Relaxed structures: CrNbO4

In CrNbO4, a fraction x of the Nb atoms was replaced by Ta. Every composition used one cell of 12 atoms with 2 of these sites, and the atoms and the lattice relaxed.

CrTaO4 (I-4m2), spin-polarized, relaxed in PBE (VASP):
{"group": "I-4m2", "cell": {"a": 3.923, "c": 9.577}, "sites": [["Cr", "2b", 0, 0, 0.5], ["O", "4e", 0, 0, 0.2885], ["O", "4f", 0, 0.5, 0.5424], ["Ta", "2d", 0, 0.5, 0.75]]}
